Relaxed structures: RuNiGe2

Biaxial strain was applied to RuNiGe2 in the (010) plane. Positive strain is tensile. The atoms and the rest of the lattice relaxed, so that the only stress is the imposed one.

RuNiGe2 (P21), -0.8% biaxial strain in the (010) plane, relaxed in PBEsol (Quantum ESPRESSO):
{"group": "P2_1", "cell": {"a": 4.658, "b": 4.8, "c": 4.697, "beta": 90.1}, "sites": [["Ge", "2a", 0.155, 0.1591, 0.5896], ["Ge", "2a", 0.3315, 0.8393, 0.0965], ["Ni", "2a", 0.1393, 0.3626, 0.1077], ["Ru", "2a", 0.3529, 0.639, 0.6236]]}

RuNiGe2 (P21), -1.6% biaxial strain in the (010) plane, relaxed in PBEsol (Quantum ESPRESSO):
{"group": "P2_1", "cell": {"a": 4.621, "b": 4.852, "c": 4.659, "beta": 90.1}, "sites": [["Ge", "2a", 0.1542, 0.1606, 0.5908], ["Ge", "2a", 0.3326, 0.8382, 0.0964], ["Ni", "2a", 0.1398, 0.363, 0.1073], ["Ru", "2a", 0.3539, 0.6381, 0.6226]]}

RuNiGe2 (P21), -2.4% biaxial strain in the (010) plane, relaxed in PBEsol (Quantum ESPRESSO):
{"group": "P2_1", "cell": {"a": 4.583, "b": 4.91, "c": 4.622, "beta": 90.1}, "sites": [["Ge", "2a", 0.153, 0.1623, 0.5921], ["Ge", "2a", 0.334, 0.8372, 0.0959], ["Ni", "2a", 0.1401, 0.3636, 0.1073], ["Ru", "2a", 0.3554, 0.6369, 0.6214]]}

RuNiGe2 (P21), -2.4% biaxial strain in the (010) plane, other dimensions held, relaxed in PBEsol (Quantum ESPRESSO):
{"group": "P2_1", "cell": {"a": 4.583, "b": 4.756, "c": 4.622, "beta": 90.1}, "sites": [["Ge", "2a", 0.1548, 0.1586, 0.5934], ["Ge", "2a", 0.3305, 0.8414, 0.0972], ["Ni", "2a", 0.1445, 0.3586, 0.1053], ["Ru", "2a", 0.351, 0.6414, 0.6213]]}
